Relaxed structures: Ni2MnIn

Biaxial strain was applied to Ni2MnIn in the (001) plane. Positive strain is tensile. The atoms and the rest of the lattice relaxed, so that the only stress is the imposed one.

Ni2MnIn (Fm-3m), -0.8% biaxial strain in the (001) plane, spin-polarized, relaxed in PBE (GPAW):
{"group": "I4/mmm", "cell": {"a": 4.244, "c": 6.138}, "sites": [["In", "2a", 0, 0, 0], ["Mn", "2b", 0, 0, 0.5], ["Ni", "4d", 0, 0.5, 0.25]]}

Ni2MnIn (Fm-3m), -1.6% biaxial strain in the (001) plane, spin-polarized, relaxed in PBE (GPAW):
{"group": "I4/mmm", "cell": {"a": 4.21, "c": 6.234}, "sites": [["In", "2a", 0, 0, 0], ["Mn", "2b", 0, 0, 0.5], ["Ni", "4d", 0, 0.5, 0.25]]}

Ni2MnIn (Fm-3m), -2.4% biaxial strain in the (001) plane, spin-polarized, relaxed in PBE (GPAW):
{"group": "I4/mmm", "cell": {"a": 4.176, "c": 6.334}, "sites": [["In", "2a", 0, 0, 0], ["Mn", "2b", 0, 0, 0.5], ["Ni", "4d", 0, 0.5, 0.25]]}

Ni2MnIn (Fm-3m), -2.4% biaxial strain in the (001) plane, other dimensions held, spin-polarized, relaxed in PBE (GPAW):
{"group": "I4/mmm", "cell": {"a": 4.176, "c": 6.051}, "sites": [["In", "2a", 0, 0, 0], ["Mn", "2b", 0, 0, 0.5], ["Ni", "4d", 0, 0.5, 0.25]]}
